Relaxed structures: MgCd3Te4

Biaxial strain was applied to MgCd3Te4 in the (110) plane. Positive strain is tensile. The atoms and the rest of the lattice relaxed, so that the only stress is the imposed one.

MgCd3Te4 (I-42m), relaxed in HSE06 (VASP):
{"group": "I-42m", "cell": {"a": 6.534, "c": 13.078}, "sites": [["Cd", "2b", 0, 0, 0.5], ["Cd", "4d", 0, 0.5, 0.25], ["Mg", "2a", 0, 0, 0], ["Te", "8i", 0.2468, 0.2468, 0.1235]]}

MgCd3Te4 (I-42m), relaxed in PBEsol (VASP):
{"group": "I-42m", "cell": {"a": 6.48, "c": 12.957}, "sites": [["Cd", "2b", 0, 0, 0.5], ["Cd", "4d", 0, 0.5, 0.25], ["Mg", "2a", 0, 0, 0], ["Te", "8i", 0.2482, 0.2482, 0.1241]]}

MgCd3Te4 (I-42m), -1.5% biaxial strain in the (110) plane, relaxed in HSE06 (VASP):
{"group": "Fmm2", "cell": {"a": 9.102, "b": 9.369, "c": 12.882}, "sites": [["Cd", "4a", 0, 0, 0.4986], ["Cd", "8b", 0.25, 0.25, 0.2485], ["Mg", "4a", 0, 0, 0.9985], ["Te", "8c", 0, 0.247, 0.878], ["Te", "8d", 0.2465, 0, 0.1249]]}

MgCd3Te4 (I-42m), -1.5% biaxial strain in the (110) plane, relaxed in PBEsol (VASP):
{"group": "Fmm2", "cell": {"a": 9.026, "b": 9.3, "c": 12.763}, "sites": [["Cd", "4a", 0, 0, 0.4989], ["Cd", "8b", 0.25, 0.25, 0.2484], ["Mg", "4a", 0, 0, 0.998], ["Te", "8c", 0, 0.2487, 0.8776], ["Te", "8d", 0.2475, 0, 0.1256]]}

MgCd3Te4 (I-42m), -1.5% biaxial strain in the (110) plane, relaxed in r2SCAN (VASP):
{"group": "Fmm2", "cell": {"a": 9.101, "b": 9.371, "c": 12.87}, "sites": [["Cd", "4a", 0, 0, 0.4987], ["Cd", "8b", 0.25, 0.25, 0.2484], ["Mg", "4a", 0, 0, 0.9983], ["Te", "8c", 0, 0.247, 0.8781], ["Te", "8d", 0.2463, 0, 0.1249]]}

MgCd3Te4 (I-42m), -0.75% biaxial strain in the (110) plane, relaxed in HSE06 (VASP):
{"group": "Fmm2", "cell": {"a": 9.172, "b": 9.304, "c": 12.98}, "sites": [["Cd", "4a", 0, 0, 0.4993], ["Cd", "8b", 0.25, 0.25, 0.2493], ["Mg", "4a", 0, 0, 0.9993], ["Te", "8c", 0, 0.2469, 0.8772], ["Te", "8d", 0.2467, 0, 0.1242]]}

MgCd3Te4 (I-42m), -0.75% biaxial strain in the (110) plane, relaxed in PBEsol (VASP):
{"group": "Fmm2", "cell": {"a": 9.095, "b": 9.231, "c": 12.86}, "sites": [["Cd", "4a", 0, 0, 0.5005], ["Cd", "8b", 0.25, 0.25, 0.2508], ["Mg", "4a", 0, 0, 0.001], ["Te", "8c", 0, 0.2484, 0.1233], ["Te", "8d", 0.2479, 0, 0.8752]]}

MgCd3Te4 (I-42m), -0.75% biaxial strain in the (110) plane, relaxed in r2SCAN (VASP):
{"group": "Fmm2", "cell": {"a": 9.17, "b": 9.304, "c": 12.968}, "sites": [["Cd", "4a", 0, 0, 0.4993], ["Cd", "8b", 0.25, 0.25, 0.2492], ["Mg", "4a", 0, 0, 0.9992], ["Te", "8c", 0, 0.2469, 0.8773], ["Te", "8d", 0.2466, 0, 0.1242]]}

MgCd3Te4 (I-42m), +0.75% biaxial strain in the (110) plane, relaxed in HSE06 (VASP):
{"group": "Fmm2", "cell": {"a": 9.18, "b": 9.31, "c": 13.176}, "sites": [["Cd", "4a", 0, 0, 0.4994], ["Cd", "8b", 0.25, 0.25, 0.2493], ["Mg", "4a", 0, 0, 0.9993], ["Te", "8c", 0, 0.247, 0.8771], ["Te", "8d", 0.2468, 0, 0.1242]]}

MgCd3Te4 (I-42m), +0.75% biaxial strain in the (110) plane, relaxed in PBEsol (VASP):
{"group": "Fmm2", "cell": {"a": 9.099, "b": 9.232, "c": 13.054}, "sites": [["Cd", "4a", 0, 0, 0.5006], ["Cd", "8b", 0.25, 0.25, 0.2507], ["Mg", "4a", 0, 0, 0.0008], ["Te", "8c", 0, 0.2485, 0.1235], ["Te", "8d", 0.2481, 0, 0.8751]]}

MgCd3Te4 (I-42m), +0.75% biaxial strain in the (110) plane, relaxed in r2SCAN (VASP):
{"group": "Fmm2", "cell": {"a": 9.176, "b": 9.309, "c": 13.164}, "sites": [["Cd", "4a", 0, 0, 0.5006], ["Cd", "8b", 0.25, 0.25, 0.2507], ["Mg", "4a", 0, 0, 0.0007], ["Te", "8c", 0, 0.2469, 0.1229], ["Te", "8d", 0.2467, 0, 0.8757]]}

MgCd3Te4 (I-42m), +1.5% biaxial strain in the (110) plane, relaxed in HSE06 (VASP):
{"group": "Fmm2", "cell": {"a": 9.123, "b": 9.38, "c": 13.274}, "sites": [["Cd", "4a", 0, 0, 0.5011], ["Cd", "8b", 0.25, 0.25, 0.2513], ["Mg", "4a", 0, 0, 0.0013], ["Te", "8c", 0, 0.2472, 0.1224], ["Te", "8d", 0.2467, 0, 0.8751]]}

MgCd3Te4 (I-42m), +1.5% biaxial strain in the (110) plane, relaxed in PBEsol (VASP):
{"group": "Fmm2", "cell": {"a": 9.038, "b": 9.301, "c": 13.151}, "sites": [["Cd", "4a", 0, 0, 0.5011], ["Cd", "8b", 0.25, 0.25, 0.2514], ["Mg", "4a", 0, 0, 0.0016], ["Te", "8c", 0, 0.2488, 0.1229], ["Te", "8d", 0.2479, 0, 0.8744]]}

MgCd3Te4 (I-42m), +1.5% biaxial strain in the (110) plane, relaxed in r2SCAN (VASP):
{"group": "Fmm2", "cell": {"a": 9.117, "b": 9.378, "c": 13.262}, "sites": [["Cd", "4a", 0, 0, 0.5012], ["Cd", "8b", 0.25, 0.25, 0.2513], ["Mg", "4a", 0, 0, 0.0013], ["Te", "8c", 0, 0.2471, 0.1223], ["Te", "8d", 0.2467, 0, 0.8751]]}

MgCd3Te4 (I-42m), +1.5% biaxial strain in the (110) plane, other dimensions held, relaxed in HSE06 (VASP):
{"group": "Fmm2", "cell": {"a": 9.241, "b": 9.38, "c": 13.274}, "sites": [["Cd", "4a", 0, 0, 0.5006], ["Cd", "8b", 0.25, 0.25, 0.2507], ["Mg", "4a", 0, 0, 0.0007], ["Te", "8c", 0, 0.2472, 0.123], ["Te", "8d", 0.2469, 0, 0.8757]]}

MgCd3Te4 (I-42m), +1.5% biaxial strain in the (110) plane, other dimensions held, relaxed in PBEsol (VASP):
{"group": "Fmm2", "cell": {"a": 9.164, "b": 9.301, "c": 13.151}, "sites": [["Cd", "4a", 0, 0, 0.5006], ["Cd", "8b", 0.25, 0.25, 0.2507], ["Mg", "4a", 0, 0, 0.0008], ["Te", "8c", 0, 0.2487, 0.1236], ["Te", "8d", 0.2483, 0, 0.875]]}

MgCd3Te4 (I-42m), +1.5% biaxial strain in the (110) plane, other dimensions held, relaxed in r2SCAN (VASP):
{"group": "Fmm2", "cell": {"a": 9.239, "b": 9.378, "c": 13.262}, "sites": [["Cd", "4a", 0, 0, 0.5006], ["Cd", "8b", 0.25, 0.25, 0.2507], ["Mg", "4a", 0, 0, 0.0007], ["Te", "8c", 0, 0.2471, 0.123], ["Te", "8d", 0.2469, 0, 0.8757]]}
